Relaxed structures: Ti2Co2Pd

Films of Ti2Co2Pd with (100) faces were cut to different thicknesses. Each has the bulk's composition, and bare surfaces. Indices refer to the conventional cell of the ordered crystal (P4/mbm). The in-plane lattice was held at the bulk's, and all atoms relaxed.

Ti2Co2Pd (P4/mbm), relaxed in PBEsol:
{"group": "P4/mbm", "cell": {"a": 6.734, "c": 2.876}, "sites": [["Co", "4h", 0.1299, 0.3701, 0.5], ["Pd", "2b", 0, 0, 0.5], ["Ti", "4g", 0.1677, 0.6677, 0]]}

Ti2Co2Pd (P4/mbm), relaxed in r2SCAN+rVV10:
{"group": "P4/mbm", "cell": {"a": 6.766, "c": 2.872}, "sites": [["Co", "4h", 0.1303, 0.3697, 0.5], ["Pd", "2b", 0, 0, 0.5], ["Ti", "4g", 0.1664, 0.6664, 0]]}

The (100) surface of Ti2Co2Pd (P4/mbm), 6.7 Å film, relaxed in r2SCAN:
10
Lattice="6.7869 0 0 0 2.8818 0 0 0 18.6255" pbc="T T F"
Co 0.845 1.441 6.712
Ti 5.634 0 6.755
Pd 3.4 1.441 7.587
Co 5.947 1.441 8.567
Ti 1.141 0 8.664
Ti 4.534 0 9.961
Co 2.554 1.441 10.059
Pd 0.007 1.441 11.038
Ti 2.24 0 11.87
Co 4.238 1.441 11.914

The (100) surface of Ti2Co2Pd (P4/mbm), 6.7 Å film, relaxed in PBEsol:
10
Lattice="6.7343 0 0 0 2.8759 0 0 0 18.6255" pbc="T T F"
Co 0.845 1.438 6.73
Ti 5.591 0 6.766
Pd 3.372 1.438 7.608
Co 5.893 1.438 8.566
Ti 1.135 0 8.664
Ti 4.502 0 9.961
Co 2.526 1.438 10.059
Pd 0.005 1.438 11.017
Ti 2.223 0 11.859
Co 4.212 1.438 11.896

The (100) surface of Ti2Co2Pd (P4/mbm), 6.7 Å film, relaxed in r2SCAN+rVV10:
10
Lattice="6.7663 0 0 0 2.8715 0 0 0 18.6255" pbc="T T F"
Ti 5.615 0 6.749
Co 0.849 1.436 6.715
Pd 3.388 1.436 7.596
Co 5.927 1.436 8.563
Ti 1.136 0 8.67
Ti 4.52 0 9.955
Co 2.544 1.436 10.062
Pd 0.005 1.436 11.03
Ti 2.232 0 11.876
Co 4.232 1.436 11.911

The (100) surface of Ti2Co2Pd (P4/mbm), 10.1 Å film, relaxed in r2SCAN:
15
Lattice="6.7869 0 0 0 2.8818 0 0 0 21.9926" pbc="T T F"
Ti 5.713 0 6.729
Co 0.915 1.441 6.691
Pd 3.448 1.441 7.575
Co 5.992 1.441 8.527
Ti 1.233 0 8.654
Ti 4.474 0 9.816
Co 2.501 1.441 10.131
Pd 0 1.441 10.996
Co 4.286 1.441 11.861
Ti 2.313 0 12.176
Ti 5.554 0 13.339
Co 0.795 1.441 13.466
Pd 3.339 1.441 14.417
Ti 1.074 0 15.264
Co 5.871 1.441 15.301

The (100) surface of Ti2Co2Pd (P4/mbm), 10.1 Å film, relaxed in PBEsol:
15
Lattice="6.7343 0 0 0 2.8759 0 0 0 21.9926" pbc="T T F"
Co 0.914 1.438 6.73
Ti 5.67 0 6.756
Pd 3.424 1.438 7.603
Co 5.943 1.438 8.547
Ti 1.23 0 8.668
Ti 4.445 0 9.821
Co 2.483 1.438 10.135
Pd 0 1.438 10.996
Co 4.252 1.438 11.858
Ti 2.29 0 12.172
Ti 5.505 0 13.324
Co 0.791 1.438 13.446
Pd 3.31 1.438 14.39
Ti 1.064 0 15.237
Co 5.82 1.438 15.262

The (100) surface of Ti2Co2Pd (P4/mbm), 10.1 Å film, relaxed in r2SCAN+rVV10:
15
Lattice="6.7663 0 0 0 2.8715 0 0 0 21.9926" pbc="T T F"
Ti 5.689 0 6.73
Co 0.916 1.436 6.698
Pd 3.435 1.436 7.586
Co 5.973 1.436 8.531
Ti 1.226 0 8.664
Ti 4.466 0 9.822
Co 2.494 1.436 10.131
Pd 0 1.436 10.996
Co 4.272 1.436 11.861
Ti 2.3 0 12.17
Ti 5.541 0 13.329
Co 0.793 1.436 13.462
Pd 3.332 1.436 14.407
Ti 1.077 0 15.263
Co 5.85 1.436 15.294

The (100) surface of Ti2Co2Pd (P4/mbm), 13.5 Å film, relaxed in r2SCAN:
20
Lattice="6.7869 0 0 0 2.8818 0 0 0 25.3598" pbc="T T F"
Ti 5.678 0 6.718
Co 0.876 1.441 6.672
Pd 3.416 1.441 7.554
Co 5.956 1.441 8.518
Ti 1.195 0 8.638
Ti 4.46 0 9.832
Co 2.486 1.441 10.087
Pd 6.772 1.441 10.981
Co 4.252 1.441 11.855
Ti 2.237 0 12.118
Ti 5.63 0 13.242
Co 0.859 1.441 13.505
Pd 3.379 1.441 14.378
Co 5.88 1.441 15.273
Ti 1.066 0 15.528
Ti 4.588 0 16.721
Co 2.563 1.441 16.842
Pd 0.022 1.441 17.806
Ti 2.284 0 18.642
Co 4.269 1.441 18.687

The (100) surface of Ti2Co2Pd (P4/mbm), 13.5 Å film, relaxed in PBEsol:
20
Lattice="6.7343 0 0 0 2.8759 0 0 0 25.3598" pbc="T T F"
Co 0.877 1.438 6.724
Ti 5.637 0 6.756
Pd 3.39 1.438 7.599
Co 5.906 1.438 8.547
Ti 1.191 0 8.669
Ti 4.431 0 9.848
Co 2.466 1.438 10.111
Pd 6.716 1.438 10.991
Co 4.215 1.438 11.864
Ti 2.209 0 12.132
Ti 5.576 0 13.227
Co 0.848 1.438 13.496
Pd 3.349 1.438 14.369
Co 5.833 1.438 15.249
Ti 1.064 0 15.511
Ti 4.558 0 16.691
Co 2.538 1.438 16.813
Pd 0.023 1.438 17.76
Ti 2.27 0 18.604
Co 4.244 1.438 18.636

The (100) surface of Ti2Co2Pd (P4/mbm), 13.5 Å film, relaxed in r2SCAN+rVV10:
20
Lattice="6.7663 0 0 0 2.8715 0 0 0 25.3598" pbc="T T F"
Ti 5.656 0 6.723
Co 0.878 1.436 6.686
Pd 3.402 1.436 7.571
Co 5.936 1.436 8.525
Ti 1.187 0 8.656
Ti 4.452 0 9.841
Co 2.481 1.436 10.095
Pd 6.752 1.436 10.984
Co 4.241 1.436 11.86
Ti 2.23 0 12.12
Ti 5.613 0 13.24
Co 0.857 1.436 13.499
Pd 3.369 1.436 14.376
Co 5.864 1.436 15.265
Ti 1.069 0 15.519
Ti 4.57 0 16.704
Co 2.553 1.436 16.835
Pd 0.019 1.436 17.789
Ti 2.273 0 18.637
Co 4.261 1.436 18.674
